Relaxed structures: TiZnBi

Films of TiZnBi were cut with (001) or (100) faces. Each has the bulk's composition, and bare surfaces. Indices refer to the conventional cell of the ordered crystal (I4/mmm). On the tetragonal axes of the simpler crystal in which Zn and Bi aren't told apart, (001) is of the type {001} and (100) is of the type {110}. The in-plane lattice was held at the bulk's, and all atoms relaxed.

The (001) surface of TiZnBi (I4/mmm), 13.7 Å film, relaxed in r2SCAN:
12
Lattice="4.2086 0 0 0 4.2086 0 0 0 24.1691" pbc="T T F"
Bi 0 0 6.405
Zn 2.104 2.104 6.978
Ti 2.104 0 8.646
Ti 0 2.104 8.646
Zn 2.104 2.104 10.445
Bi 0 0 10.78
Bi 2.104 2.104 13.389
Zn 0 0 13.724
Ti 2.104 0 15.523
Ti 0 2.104 15.523
Zn 0 0 17.191
Bi 2.104 2.104 17.764

The (001) surface of TiZnBi (I4/mmm), 13.7 Å film, relaxed in PBEsol:
12
Lattice="4.1588 0 0 0 4.1588 0 0 0 24.1691" pbc="T T F"
Bi 0 0 6.421
Zn 2.079 2.079 6.989
Ti 2.079 0 8.666
Ti 0 2.079 8.666
Zn 2.079 2.079 10.455
Bi 0 0 10.808
Bi 2.079 2.079 13.362
Zn 0 0 13.714
Ti 2.079 0 15.503
Ti 0 2.079 15.503
Zn 0 0 17.18
Bi 2.079 2.079 17.748

The (100) surface of TiZnBi (I4/mmm), 12.5 Å film, relaxed in r2SCAN:
36
Lattice="13.8162 0 0 0 4.2086 0 0 0 23.3963" pbc="T T F"
Bi 2.051 2.104 6.254
Bi 11.766 2.104 6.254
Ti 0 0 6.487
Zn 4.948 2.104 6.615
Zn 8.868 2.104 6.615
Ti 6.908 0 6.761
Zn 1.868 0 8.422
Zn 11.948 0 8.422
Ti 0 2.104 8.54
Ti 6.908 2.104 8.602
Bi 4.728 0 8.663
Bi 9.088 0 8.663
Ti 0 0 10.583
Bi 2.139 2.104 10.6
Bi 11.677 2.104 10.6
Ti 6.908 0 10.7
Zn 5.095 2.104 10.729
Zn 8.721 2.104 10.729
Zn 1.813 0 12.667
Zn 12.004 0 12.667
Ti 0 2.104 12.696
Bi 4.769 0 12.796
Bi 9.047 0 12.796
Ti 6.908 2.104 12.813
Bi 2.18 2.104 14.733
Bi 11.636 2.104 14.733
Ti 0 0 14.794
Ti 6.908 0 14.857
Zn 5.04 2.104 14.974
Zn 8.777 2.104 14.974
Ti 0 2.104 16.635
Zn 1.96 0 16.782
Zn 11.856 0 16.782
Ti 6.908 2.104 16.909
Bi 4.858 0 17.142
Bi 8.959 0 17.142

The (100) surface of TiZnBi (I4/mmm), 12.5 Å film, relaxed in PBEsol:
36
Lattice="13.7344 0 0 0 4.1588 0 0 0 23.3963" pbc="T T F"
Bi 2.052 2.079 6.336
Bi 11.683 2.079 6.336
Ti 0 0 6.554
Zn 4.951 2.079 6.659
Zn 8.783 2.079 6.659
Ti 6.867 0 6.833
Zn 1.849 0 8.471
Zn 11.885 0 8.471
Ti 0 2.079 8.594
Bi 4.679 0 8.698
Bi 9.055 0 8.698
Ti 6.867 2.079 8.664
Ti 0 0 10.607
Bi 2.152 2.079 10.612
Bi 11.582 2.079 10.612
Ti 6.867 0 10.718
Zn 5.06 2.079 10.743
Zn 8.675 2.079 10.743
Zn 1.807 0 12.654
Zn 11.927 0 12.654
Ti 0 2.079 12.679
Bi 4.715 0 12.784
Bi 9.02 0 12.784
Ti 6.867 2.079 12.789
Ti 0 0 14.732
Bi 2.188 2.079 14.698
Bi 11.546 2.079 14.698
Ti 6.867 0 14.803
Zn 5.018 2.079 14.926
Zn 8.716 2.079 14.926
Ti 0 2.079 16.563
Zn 1.916 0 16.738
Zn 11.818 0 16.738
Ti 6.867 2.079 16.843
Bi 4.816 0 17.06
Bi 8.919 0 17.06
